Trigonal Sb3AlN2As2 from first principles

This crystal was built from In3AlP2As2 (P3m1; itself made from InAs by substitution) by replacing P by N, then replacing In by Sb.

r2SCAN: meta-GGA DFT (our DFT code), gave the structure
HSE06: hybrid DFT (our DFT code), relaxed for itself
PBEsol: plane-wave DFT (our DFT code), relaxed for itself

Computing times, on virtual CPUs of a shared AMD EPYC server
Method | k-points | One run
r2SCAN (our DFT code) | 11×11×3 | 83 s on 1 CPU
r2SCAN (VASP) | 11×11×3 | not given
PBEsol (our DFT code) | 11×11×3 | 58 s on 1 CPU
r2SCAN+SOC (our DFT code) | 11×11×3 | 2 min on 2 CPUs
TASK (VASP) | 11×11×3 | not given
HSE06 (our DFT code) | 10×10×3 | 73 s on 8 CPUs
B3LYP (VASP) | 6×6×2 | not given
One run is the wall time to compute the 8-atom cell from scratch, at fixed geometry with those k-points, plus any analysis of its bands, orbitals and charges, which differs between methods.

An atom moved by 1.4 Å as the cell relaxed, so its bonds may not be those that it was built with. The cell's proportions changed by 24% as it relaxed. Spin-orbit coupling is left out of the properties listed below, though the crystal holds Sb.

data_Sb3AlN2As2
_symmetry_space_group_name_H-M 'P3m1'
_symmetry_Int_Tables_number 156
_cell_length_a 3.665
_cell_length_b 3.665
_cell_length_c 16.115
_cell_angle_alpha 90
_cell_angle_beta 90
_cell_angle_gamma 120
loop_
_atom_site_label
_atom_site_fract_x
_atom_site_fract_y
_atom_site_fract_z
Al1 0.3333 0.6667 0.1756
N1 0 0 0.1726
N2 0.3333 0.6667 0.0603
As1 0.3333 0.6667 0.3491
As2 0 0 0.7116
Sb1 0 0 0.0293
Sb2 0.3333 0.6667 0.8077
Sb3 0 0 0.4448

Property | Method and value
Band gap (eV) | r2SCAN gives 0.24, HSE06 gives 0.46, PBEsol gives 0.00
Formation energy (eV/atom) | r2SCAN gives 0.011, HSE06 gives 0.071, PBEsol gives 0.047
Volume per atom (Å³) | r2SCAN gives 23.44, HSE06 gives 23.62, PBEsol gives 22.24
Harmonic-mean electron mass (m_e) | HSE06 gives 0.522

The r2SCAN gap is so narrow that the bands may be crossed or inverted. The hybrid B3LYP in the program VASP disagrees on the band gap, giving 1.01 eV. The hybrid B3LYP in our DFT code has no result, as it relaxes the crystal to another structure.

At 0 K, PBEsol finds it unstable against strain.